Relaxed structures: C6H16Cu2N2O12

Hydrostatic pressure was applied to C6H16Cu2N2O12. The atoms and the lattice relaxed at each pressure.

C6H16Cu2N2O12 (P-1), relaxed in r2SCAN+D3(BJ) (our DFT code) (doubtful: two programs disagree under rVV10):
{"group": "P-1", "cell": {"a": 6.766, "b": 7.222, "c": 7.844, "alpha": 73.38, "beta": 88.93, "gamma": 67.91}, "sites": [["C", "2i", 0.3087, 0.7543, 0.9113], ["C", "2i", 0.4398, 0.7672, 0.7522], ["C", "2i", 0.4752, 0.4198, 0.4711], ["Cu", "2i", 0.2581, 0.4669, 0.761], ["H", "2i", 0.0143, 0.6719, 0.0709], ["H", "2i", 0.0761, 0.8425, 0.3913], ["H", "2i", 0.0921, 0.1507, 0.3697], ["H", "2i", 0.1583, 0.2944, 0.4593], ["H", "2i", 0.1815, 0.8919, 0.2095], ["H", "2i", 0.1896, 0.1349, 0.9099], ["H", "2i", 0.3693, 0.926, 0.6586], ["H", "2i", 0.3986, 0.2576, 0.2001], ["N", "2i", 0.4384, 0.6122, 0.6715], ["O", "2i", 0.0369, 0.273, 0.4158], ["O", "2i", 0.1069, 0.2866, 0.8572], ["O", "2i", 0.1401, 0.9341, 0.3165], ["O", "2i", 0.2255, 0.6163, 0.9452], ["O", "2i", 0.2891, 0.8741, 0.0025], ["O", "2i", 0.3566, 0.3363, 0.5626]]}

C6H16Cu2N2O12 (P-1), relaxed in rVV10 (our DFT code) (doubtful: two programs disagree under rVV10):
{"group": "P-1", "cell": {"a": 6.867, "b": 7.277, "c": 7.925, "alpha": 73.31, "beta": 88.75, "gamma": 67.8}, "sites": [["C", "2i", 0.3094, 0.7554, 0.9115], ["C", "2i", 0.4404, 0.7659, 0.753], ["C", "2i", 0.4757, 0.4206, 0.47], ["Cu", "2i", 0.2552, 0.4678, 0.7606], ["H", "2i", 0.0165, 0.6715, 0.0723], ["H", "2i", 0.0756, 0.842, 0.3899], ["H", "2i", 0.0969, 0.1449, 0.3714], ["H", "2i", 0.161, 0.2914, 0.4597], ["H", "2i", 0.1844, 0.8899, 0.2086], ["H", "2i", 0.1893, 0.1357, 0.9092], ["H", "2i", 0.3727, 0.9247, 0.6595], ["H", "2i", 0.3985, 0.2618, 0.1992], ["N", "2i", 0.4372, 0.6119, 0.6719], ["O", "2i", 0.0407, 0.2666, 0.4192], ["O", "2i", 0.1032, 0.2871, 0.8541], ["O", "2i", 0.1477, 0.9281, 0.3182], ["O", "2i", 0.2245, 0.6184, 0.9469], ["O", "2i", 0.2911, 0.8759, 0.0021], ["O", "2i", 0.3554, 0.3373, 0.5591]]}

C6H16Cu2N2O12 (P-1), relaxed in r2SCAN+rVV10 (our DFT code):
{"group": "P-1", "cell": {"a": 6.709, "b": 7.227, "c": 7.787, "alpha": 73.66, "beta": 89.52, "gamma": 67.39}, "sites": [["C", "2i", 0.3136, 0.7529, 0.9156], ["C", "2i", 0.4385, 0.77, 0.7524], ["C", "2i", 0.4773, 0.4178, 0.4723], ["Cu", "2i", 0.2641, 0.4638, 0.7654], ["H", "2i", 0.0112, 0.6739, 0.0686], ["H", "2i", 0.0686, 0.8444, 0.3913], ["H", "2i", 0.0898, 0.1542, 0.3698], ["H", "2i", 0.1614, 0.295, 0.4614], ["H", "2i", 0.1789, 0.8923, 0.2112], ["H", "2i", 0.1994, 0.1305, 0.9176], ["H", "2i", 0.3593, 0.9295, 0.6591], ["H", "2i", 0.3975, 0.2515, 0.2031], ["N", "2i", 0.4385, 0.6137, 0.6719], ["O", "2i", 0.0367, 0.2776, 0.4155], ["O", "2i", 0.1155, 0.2831, 0.8642], ["O", "2i", 0.1198, 0.9438, 0.3116], ["O", "2i", 0.2304, 0.6154, 0.9494], ["O", "2i", 0.2998, 0.8687, 0.0108], ["O", "2i", 0.364, 0.3306, 0.5675]]}

C6H16Cu2N2O12 (P-1), relaxed in HSE06+D3(BJ) (our DFT code):
{"group": "P-1", "cell": {"a": 6.93, "b": 7.18, "c": 7.871, "alpha": 73.74, "beta": 87.54, "gamma": 69.48}, "sites": [["C", "2i", 0.305, 0.7594, 0.9085], ["C", "2i", 0.4437, 0.7646, 0.7544], ["C", "2i", 0.4726, 0.4219, 0.4689], ["Cu", "2i", 0.2489, 0.4742, 0.7553], ["H", "2i", 0.0164, 0.6727, 0.0717], ["H", "2i", 0.0909, 0.8402, 0.3933], ["H", "2i", 0.0936, 0.147, 0.371], ["H", "2i", 0.148, 0.2982, 0.4573], ["H", "2i", 0.1805, 0.1412, 0.9047], ["H", "2i", 0.1918, 0.8942, 0.21], ["H", "2i", 0.3911, 0.9213, 0.6632], ["H", "2i", 0.401, 0.2671, 0.1934], ["N", "2i", 0.4368, 0.6137, 0.6707], ["O", "2i", 0.0344, 0.2691, 0.4163], ["O", "2i", 0.1006, 0.2892, 0.8539], ["O", "2i", 0.1664, 0.9238, 0.3236], ["O", "2i", 0.2192, 0.6234, 0.9416], ["O", "2i", 0.2824, 0.8837, 0.9955], ["O", "2i", 0.346, 0.3461, 0.5542]]}

C6H16Cu2N2O12 (P-1), relaxed in rev-vdW-DF2 (CP2K):
{"group": "P-1", "cell": {"a": 6.892, "b": 7.221, "c": 7.95, "alpha": 73.71, "beta": 88.35, "gamma": 68.5}, "sites": [["C", "2i", 0.3084, 0.7581, 0.9106], ["C", "2i", 0.4431, 0.7653, 0.7547], ["C", "2i", 0.4739, 0.422, 0.4684], ["Cu", "2i", 0.2477, 0.4732, 0.7556], ["H", "2i", 0.0218, 0.6707, 0.0752], ["H", "2i", 0.0829, 0.8372, 0.3948], ["H", "2i", 0.0958, 0.1413, 0.3698], ["H", "2i", 0.1555, 0.2954, 0.4557], ["H", "2i", 0.1842, 0.1385, 0.9042], ["H", "2i", 0.1887, 0.8887, 0.2114], ["H", "2i", 0.3822, 0.924, 0.6615], ["H", "2i", 0.3966, 0.265, 0.1955], ["N", "2i", 0.4373, 0.6107, 0.6732], ["O", "2i", 0.0365, 0.2672, 0.4155], ["O", "2i", 0.0958, 0.2891, 0.8475], ["O", "2i", 0.1627, 0.9194, 0.326], ["O", "2i", 0.2213, 0.6205, 0.9454], ["O", "2i", 0.2884, 0.8819, 0.0003], ["O", "2i", 0.3488, 0.3409, 0.5551]]}

C6H16Cu2N2O12 (P-1), at 0.5 GPa, relaxed in r2SCAN+D3(BJ) (our DFT code) (doubtful: two programs disagree under rVV10):
{"group": "P-1", "cell": {"a": 6.67, "b": 7.201, "c": 7.764, "alpha": 73.59, "beta": 89.78, "gamma": 67.53}, "sites": [["C", "2i", 0.3161, 0.7535, 0.9162], ["C", "2i", 0.4393, 0.7718, 0.7517], ["C", "2i", 0.4776, 0.4168, 0.473], ["Cu", "2i", 0.2644, 0.4636, 0.7665], ["H", "2i", 0.0123, 0.6747, 0.0676], ["H", "2i", 0.0679, 0.8451, 0.3901], ["H", "2i", 0.0894, 0.154, 0.3699], ["H", "2i", 0.1625, 0.2941, 0.4629], ["H", "2i", 0.1803, 0.8928, 0.2107], ["H", "2i", 0.2001, 0.1298, 0.9195], ["H", "2i", 0.3586, 0.9317, 0.6583], ["H", "2i", 0.3958, 0.2488, 0.2047], ["N", "2i", 0.4386, 0.6151, 0.6714], ["O", "2i", 0.0369, 0.277, 0.4164], ["O", "2i", 0.115, 0.2826, 0.8656], ["O", "2i", 0.1165, 0.9464, 0.3089], ["O", "2i", 0.232, 0.6158, 0.9503], ["O", "2i", 0.3047, 0.8682, 0.0122], ["O", "2i", 0.3652, 0.3284, 0.5694]]}

C6H16Cu2N2O12 (P-1), at 0.5 GPa, relaxed in rVV10 (our DFT code) (doubtful: two programs disagree under rVV10):
{"group": "P-1", "cell": {"a": 6.771, "b": 7.261, "c": 7.872, "alpha": 73.22, "beta": 89.45, "gamma": 67.38}, "sites": [["C", "2i", 0.3149, 0.7544, 0.9141], ["C", "2i", 0.4398, 0.7695, 0.7515], ["C", "2i", 0.4774, 0.4184, 0.4717], ["Cu", "2i", 0.2593, 0.4653, 0.7644], ["H", "2i", 0.0165, 0.6729, 0.0699], ["H", "2i", 0.0685, 0.8446, 0.3874], ["H", "2i", 0.0959, 0.1467, 0.3716], ["H", "2i", 0.1654, 0.2897, 0.4631], ["H", "2i", 0.1837, 0.89, 0.2079], ["H", "2i", 0.1956, 0.132, 0.9152], ["H", "2i", 0.3634, 0.9298, 0.6574], ["H", "2i", 0.3958, 0.255, 0.204], ["N", "2i", 0.4375, 0.6138, 0.6714], ["O", "2i", 0.0415, 0.2679, 0.4208], ["O", "2i", 0.107, 0.2848, 0.8589], ["O", "2i", 0.1292, 0.9392, 0.3103], ["O", "2i", 0.2296, 0.6173, 0.95], ["O", "2i", 0.3027, 0.8709, 0.0081], ["O", "2i", 0.3618, 0.331, 0.5648]]}

C6H16Cu2N2O12 (P-1), at 0.5 GPa, relaxed in r2SCAN+rVV10 (our DFT code):
{"group": "P-1", "cell": {"a": 6.631, "b": 7.198, "c": 7.743, "alpha": 106.37, "beta": 90.11, "gamma": 112.63}, "sites": [["C", "2i", 0.3184, 0.2468, 0.9172], ["C", "2i", 0.4406, 0.2278, 0.752], ["C", "2i", 0.4778, 0.5836, 0.4733], ["Cu", "2i", 0.2668, 0.5375, 0.7679], ["H", "2i", 0.0126, 0.3254, 0.0673], ["H", "2i", 0.0664, 0.1546, 0.3899], ["H", "2i", 0.0892, 0.846, 0.37], ["H", "2i", 0.1636, 0.7066, 0.4641], ["H", "2i", 0.1806, 0.1073, 0.2108], ["H", "2i", 0.2024, 0.871, 0.921], ["H", "2i", 0.3573, 0.0673, 0.6579], ["H", "2i", 0.393, 0.7521, 0.2047], ["N", "2i", 0.4402, 0.3851, 0.672], ["O", "2i", 0.0367, 0.7229, 0.4167], ["O", "2i", 0.1125, 0.0519, 0.3074], ["O", "2i", 0.1164, 0.7176, 0.8667], ["O", "2i", 0.234, 0.3843, 0.9513], ["O", "2i", 0.3084, 0.1329, 0.0143], ["O", "2i", 0.3671, 0.6733, 0.5712]]}

C6H16Cu2N2O12 (P-1), at 0.5 GPa, relaxed in HSE06+D3(BJ) (our DFT code):
{"group": "P-1", "cell": {"a": 6.81, "b": 7.176, "c": 7.812, "alpha": 73.55, "beta": 88.53, "gamma": 68.89}, "sites": [["C", "2i", 0.3103, 0.7577, 0.911], ["C", "2i", 0.444, 0.767, 0.7531], ["C", "2i", 0.4735, 0.4203, 0.4701], ["Cu", "2i", 0.2531, 0.4712, 0.759], ["H", "2i", 0.0166, 0.6737, 0.0699], ["H", "2i", 0.0839, 0.842, 0.3914], ["H", "2i", 0.0929, 0.1479, 0.371], ["H", "2i", 0.1532, 0.2957, 0.4601], ["H", "2i", 0.1866, 0.1375, 0.9102], ["H", "2i", 0.1903, 0.8935, 0.2092], ["H", "2i", 0.3814, 0.9251, 0.6601], ["H", "2i", 0.3964, 0.2606, 0.1974], ["N", "2i", 0.4389, 0.6138, 0.6712], ["O", "2i", 0.0355, 0.2696, 0.4176], ["O", "2i", 0.104, 0.2872, 0.8582], ["O", "2i", 0.1556, 0.9292, 0.3201], ["O", "2i", 0.2244, 0.6216, 0.9448], ["O", "2i", 0.2918, 0.8793, 0.0005], ["O", "2i", 0.3509, 0.3408, 0.5591]]}

C6H16Cu2N2O12 (P-1), at 0.5 GPa, relaxed in rev-vdW-DF2 (CP2K):
{"group": "P-1", "cell": {"a": 6.766, "b": 7.225, "c": 7.879, "alpha": 73.71, "beta": 89.36, "gamma": 68.0}, "sites": [["C", "2i", 0.314, 0.7543, 0.9149], ["C", "2i", 0.4419, 0.7676, 0.7543], ["C", "2i", 0.4759, 0.4197, 0.4699], ["Cu", "2i", 0.2558, 0.4656, 0.7618], ["H", "2i", 0.0194, 0.6741, 0.0728], ["H", "2i", 0.0743, 0.8403, 0.3944], ["H", "2i", 0.0914, 0.1473, 0.3695], ["H", "2i", 0.1591, 0.2958, 0.4593], ["H", "2i", 0.1863, 0.889, 0.2125], ["H", "2i", 0.1932, 0.1306, 0.9125], ["H", "2i", 0.3684, 0.9271, 0.6597], ["H", "2i", 0.3942, 0.2562, 0.1998], ["N", "2i", 0.4396, 0.6102, 0.6745], ["O", "2i", 0.0348, 0.2725, 0.4165], ["O", "2i", 0.1032, 0.2828, 0.8538], ["O", "2i", 0.1431, 0.9316, 0.3211], ["O", "2i", 0.228, 0.6158, 0.9508], ["O", "2i", 0.2989, 0.8742, 0.0083], ["O", "2i", 0.3576, 0.3323, 0.5614]]}

C6H16Cu2N2O12 (P-1), at 1 GPa, relaxed in r2SCAN+D3(BJ) (our DFT code) (doubtful: two programs disagree under rVV10):
{"group": "P-1", "cell": {"a": 6.603, "b": 7.171, "c": 7.731, "alpha": 106.4, "beta": 90.24, "gamma": 112.58}, "sites": [["C", "2i", 0.3201, 0.2461, 0.9176], ["C", "2i", 0.4415, 0.2265, 0.7518], ["C", "2i", 0.4778, 0.5842, 0.4736], ["Cu", "2i", 0.2662, 0.5371, 0.7683], ["H", "2i", 0.0138, 0.325, 0.0668], ["H", "2i", 0.0662, 0.1545, 0.389], ["H", "2i", 0.0895, 0.8473, 0.3703], ["H", "2i", 0.1646, 0.7079, 0.4651], ["H", "2i", 0.1821, 0.1076, 0.2105], ["H", "2i", 0.203, 0.8713, 0.9222], ["H", "2i", 0.3576, 0.0656, 0.6578], ["H", "2i", 0.3915, 0.7533, 0.2053], ["N", "2i", 0.4402, 0.3842, 0.6717], ["O", "2i", 0.0372, 0.7241, 0.4175], ["O", "2i", 0.1117, 0.0513, 0.3059], ["O", "2i", 0.1155, 0.7177, 0.8673], ["O", "2i", 0.2346, 0.3834, 0.9516], ["O", "2i", 0.3121, 0.1329, 0.0153], ["O", "2i", 0.3674, 0.6744, 0.5721]]}

C6H16Cu2N2O12 (P-1), at 1 GPa, relaxed in rVV10 (our DFT code) (doubtful: two programs disagree under rVV10):
{"group": "P-1", "cell": {"a": 6.696, "b": 7.233, "c": 7.835, "alpha": 73.22, "beta": 89.94, "gamma": 67.23}, "sites": [["C", "2i", 0.3194, 0.7545, 0.9157], ["C", "2i", 0.4409, 0.7722, 0.7508], ["C", "2i", 0.4781, 0.4169, 0.4728], ["Cu", "2i", 0.2617, 0.4642, 0.7668], ["H", "2i", 0.0177, 0.6735, 0.0687], ["H", "2i", 0.0655, 0.846, 0.3856], ["H", "2i", 0.0957, 0.1465, 0.3719], ["H", "2i", 0.1677, 0.2881, 0.4658], ["H", "2i", 0.185, 0.8903, 0.2075], ["H", "2i", 0.1991, 0.1303, 0.9187], ["H", "2i", 0.3595, 0.9336, 0.6564], ["H", "2i", 0.3924, 0.2506, 0.2066], ["N", "2i", 0.4383, 0.6154, 0.6712], ["O", "2i", 0.0418, 0.2675, 0.4222], ["O", "2i", 0.1082, 0.2841, 0.8614], ["O", "2i", 0.119, 0.9453, 0.3048], ["O", "2i", 0.2333, 0.6173, 0.9521], ["O", "2i", 0.3117, 0.8687, 0.0119], ["O", "2i", 0.3653, 0.3269, 0.5687]]}

C6H16Cu2N2O12 (P-1), at 1 GPa, relaxed in r2SCAN+rVV10 (our DFT code):
{"group": "P-1", "cell": {"a": 6.571, "b": 7.167, "c": 7.714, "alpha": 106.39, "beta": 90.51, "gamma": 112.68}, "sites": [["C", "2i", 0.3217, 0.2462, 0.9182], ["C", "2i", 0.4427, 0.2262, 0.7519], ["C", "2i", 0.4778, 0.5844, 0.4739], ["Cu", "2i", 0.2681, 0.5379, 0.7693], ["H", "2i", 0.0144, 0.3254, 0.0668], ["H", "2i", 0.0654, 0.1543, 0.3888], ["H", "2i", 0.0893, 0.8473, 0.3703], ["H", "2i", 0.1654, 0.7084, 0.4662], ["H", "2i", 0.1825, 0.1076, 0.2106], ["H", "2i", 0.2043, 0.8717, 0.923], ["H", "2i", 0.357, 0.0648, 0.6572], ["H", "2i", 0.3891, 0.754, 0.2051], ["N", "2i", 0.4417, 0.3845, 0.6722], ["O", "2i", 0.0369, 0.7241, 0.4178], ["O", "2i", 0.1092, 0.05, 0.3048], ["O", "2i", 0.1159, 0.7176, 0.8677], ["O", "2i", 0.2359, 0.3835, 0.9522], ["O", "2i", 0.3148, 0.1335, 0.0166], ["O", "2i", 0.3688, 0.6758, 0.5737]]}

C6H16Cu2N2O12 (P-1), at 1 GPa, relaxed in HSE06+D3(BJ) (our DFT code):
{"group": "P-1", "cell": {"a": 6.721, "b": 7.162, "c": 7.764, "alpha": 73.4, "beta": 89.23, "gamma": 68.46}, "sites": [["C", "2i", 0.3147, 0.7565, 0.9132], ["C", "2i", 0.4439, 0.7694, 0.7522], ["C", "2i", 0.4745, 0.4188, 0.4712], ["Cu", "2i", 0.2565, 0.4688, 0.762], ["H", "2i", 0.0167, 0.6745, 0.0683], ["H", "2i", 0.0783, 0.8435, 0.3897], ["H", "2i", 0.0925, 0.1486, 0.3711], ["H", "2i", 0.1572, 0.2939, 0.4625], ["H", "2i", 0.1895, 0.8929, 0.2086], ["H", "2i", 0.1916, 0.1344, 0.9148], ["H", "2i", 0.3738, 0.9287, 0.6582], ["H", "2i", 0.3934, 0.2555, 0.2005], ["N", "2i", 0.44, 0.6145, 0.6714], ["O", "2i", 0.0365, 0.2699, 0.4189], ["O", "2i", 0.1068, 0.2856, 0.8618], ["O", "2i", 0.1446, 0.9349, 0.3159], ["O", "2i", 0.2284, 0.6204, 0.9474], ["O", "2i", 0.3002, 0.8754, 0.0051], ["O", "2i", 0.3551, 0.3363, 0.5633]]}

C6H16Cu2N2O12 (P-1), at 1 GPa, relaxed in rev-vdW-DF2 (CP2K):
{"group": "P-1", "cell": {"a": 6.697, "b": 7.205, "c": 7.845, "alpha": 73.53, "beta": 89.86, "gamma": 67.08}, "sites": [["C", "2i", 0.3177, 0.752, 0.9179], ["C", "2i", 0.4381, 0.7711, 0.7531], ["C", "2i", 0.4789, 0.4172, 0.4713], ["Cu", "2i", 0.2581, 0.4633, 0.7643], ["H", "2i", 0.0198, 0.6737, 0.0703], ["H", "2i", 0.0637, 0.8433, 0.3903], ["H", "2i", 0.0929, 0.1461, 0.3687], ["H", "2i", 0.167, 0.2913, 0.4605], ["H", "2i", 0.1825, 0.8877, 0.2106], ["H", "2i", 0.199, 0.1265, 0.9187], ["H", "2i", 0.3554, 0.9335, 0.6595], ["H", "2i", 0.3944, 0.252, 0.2046], ["N", "2i", 0.4358, 0.6135, 0.6729], ["O", "2i", 0.0392, 0.2712, 0.4172], ["O", "2i", 0.1066, 0.2813, 0.8588], ["O", "2i", 0.1122, 0.946, 0.3065], ["O", "2i", 0.2324, 0.613, 0.9539], ["O", "2i", 0.3101, 0.8664, 0.0157], ["O", "2i", 0.3652, 0.3257, 0.5655]]}

C6H16Cu2N2O12 (P-1), at 1.5 GPa, relaxed in r2SCAN+D3(BJ) (our DFT code) (doubtful: two programs disagree under rVV10):
{"group": "P-1", "cell": {"a": 6.536, "b": 7.145, "c": 7.719, "alpha": 106.48, "beta": 90.59, "gamma": 112.69}, "sites": [["C", "2i", 0.323, 0.2455, 0.9175], ["C", "2i", 0.4445, 0.226, 0.7515], ["C", "2i", 0.4774, 0.5846, 0.474], ["Cu", "2i", 0.2669, 0.5373, 0.769], ["H", "2i", 0.0166, 0.3257, 0.067], ["H", "2i", 0.0658, 0.1539, 0.3872], ["H", "2i", 0.0902, 0.8493, 0.371], ["H", "2i", 0.1662, 0.7103, 0.4677], ["H", "2i", 0.1846, 0.1079, 0.2096], ["H", "2i", 0.2033, 0.8711, 0.9222], ["H", "2i", 0.3593, 0.064, 0.6568], ["H", "2i", 0.3861, 0.7531, 0.2052], ["N", "2i", 0.4425, 0.3843, 0.672], ["O", "2i", 0.0373, 0.7267, 0.4196], ["O", "2i", 0.1108, 0.0501, 0.3033], ["O", "2i", 0.1133, 0.7167, 0.8664], ["O", "2i", 0.236, 0.3827, 0.9516], ["O", "2i", 0.317, 0.133, 0.0158], ["O", "2i", 0.368, 0.676, 0.574]]}

C6H16Cu2N2O12 (P-1), at 1.5 GPa, relaxed in rVV10 (our DFT code) (doubtful: two programs disagree under rVV10):
{"group": "P-1", "cell": {"a": 6.632, "b": 7.2, "c": 7.809, "alpha": 106.66, "beta": 90.31, "gamma": 112.89}, "sites": [["C", "2i", 0.3233, 0.2447, 0.9171], ["C", "2i", 0.4432, 0.226, 0.7509], ["C", "2i", 0.4784, 0.5842, 0.4735], ["Cu", "2i", 0.2633, 0.5361, 0.7685], ["H", "2i", 0.0191, 0.3264, 0.068], ["H", "2i", 0.0638, 0.1536, 0.3844], ["H", "2i", 0.0952, 0.8545, 0.3723], ["H", "2i", 0.1694, 0.7135, 0.4679], ["H", "2i", 0.1866, 0.1098, 0.2075], ["H", "2i", 0.2021, 0.8705, 0.9214], ["H", "2i", 0.3593, 0.0635, 0.6567], ["H", "2i", 0.3878, 0.751, 0.2071], ["N", "2i", 0.4396, 0.3835, 0.6713], ["O", "2i", 0.0416, 0.7331, 0.4232], ["O", "2i", 0.1089, 0.7161, 0.8632], ["O", "2i", 0.112, 0.0511, 0.3009], ["O", "2i", 0.2358, 0.3817, 0.9533], ["O", "2i", 0.3191, 0.1323, 0.015], ["O", "2i", 0.3678, 0.6762, 0.5715]]}

C6H16Cu2N2O12 (P-1), at 1.5 GPa, relaxed in r2SCAN+rVV10 (our DFT code):
{"group": "P-1", "cell": {"a": 6.511, "b": 7.139, "c": 7.698, "alpha": 106.48, "beta": 90.84, "gamma": 112.73}, "sites": [["C", "2i", 0.3243, 0.2455, 0.9183], ["C", "2i", 0.4451, 0.2252, 0.7516], ["C", "2i", 0.4776, 0.585, 0.4744], ["Cu", "2i", 0.2687, 0.5381, 0.7701], ["H", "2i", 0.017, 0.326, 0.0668], ["H", "2i", 0.065, 0.1539, 0.3874], ["H", "2i", 0.0898, 0.8491, 0.3708], ["H", "2i", 0.1669, 0.7105, 0.4684], ["H", "2i", 0.1847, 0.1078, 0.2098], ["H", "2i", 0.2044, 0.8717, 0.9234], ["H", "2i", 0.358, 0.0628, 0.6562], ["H", "2i", 0.3847, 0.7546, 0.2051], ["N", "2i", 0.4435, 0.3843, 0.6724], ["O", "2i", 0.037, 0.7262, 0.4194], ["O", "2i", 0.1078, 0.0488, 0.3023], ["O", "2i", 0.1139, 0.7168, 0.8672], ["O", "2i", 0.2373, 0.3829, 0.9524], ["O", "2i", 0.3194, 0.1337, 0.0175], ["O", "2i", 0.3696, 0.6776, 0.5756]]}

C6H16Cu2N2O12 (P-1), at 1.5 GPa, relaxed in HSE06+D3(BJ) (our DFT code):
{"group": "P-1", "cell": {"a": 6.643, "b": 7.144, "c": 7.734, "alpha": 73.5, "beta": 89.71, "gamma": 67.8}, "sites": [["C", "2i", 0.3189, 0.7552, 0.9162], ["C", "2i", 0.4429, 0.772, 0.752], ["C", "2i", 0.4763, 0.4169, 0.4724], ["Cu", "2i", 0.2603, 0.4664, 0.7652], ["H", "2i", 0.0161, 0.6752, 0.0665], ["H", "2i", 0.0709, 0.8444, 0.3883], ["H", "2i", 0.0921, 0.1487, 0.3713], ["H", "2i", 0.1624, 0.2916, 0.4644], ["H", "2i", 0.1869, 0.8918, 0.2089], ["H", "2i", 0.1986, 0.1307, 0.9206], ["H", "2i", 0.3653, 0.9331, 0.6587], ["H", "2i", 0.3913, 0.2513, 0.2036], ["N", "2i", 0.4395, 0.6163, 0.6711], ["O", "2i", 0.0382, 0.271, 0.4194], ["O", "2i", 0.1115, 0.2833, 0.8664], ["O", "2i", 0.1264, 0.9424, 0.3095], ["O", "2i", 0.2325, 0.619, 0.9504], ["O", "2i", 0.3096, 0.8703, 0.0116], ["O", "2i", 0.3611, 0.331, 0.5675]]}

C6H16Cu2N2O12 (P-1), at 1.5 GPa, relaxed in rev-vdW-DF2 (CP2K):
{"group": "P-1", "cell": {"a": 6.626, "b": 7.19, "c": 7.769, "alpha": 106.25, "beta": 90.49, "gamma": 112.78}, "sites": [["C", "2i", 0.3214, 0.2452, 0.9202], ["C", "2i", 0.441, 0.2264, 0.7537], ["C", "2i", 0.4791, 0.584, 0.4722], ["Cu", "2i", 0.261, 0.5366, 0.768], ["H", "2i", 0.0212, 0.3256, 0.07], ["H", "2i", 0.0629, 0.1562, 0.3905], ["H", "2i", 0.092, 0.8541, 0.3692], ["H", "2i", 0.168, 0.7095, 0.4637], ["H", "2i", 0.1851, 0.111, 0.2113], ["H", "2i", 0.2026, 0.8731, 0.9215], ["H", "2i", 0.3558, 0.0643, 0.6586], ["H", "2i", 0.3897, 0.7521, 0.2039], ["N", "2i", 0.4389, 0.3857, 0.6741], ["O", "2i", 0.0385, 0.7283, 0.4177], ["O", "2i", 0.1079, 0.0511, 0.305], ["O", "2i", 0.1084, 0.7183, 0.8608], ["O", "2i", 0.2349, 0.3839, 0.9567], ["O", "2i", 0.3165, 0.1314, 0.0193], ["O", "2i", 0.3689, 0.678, 0.5701]]}
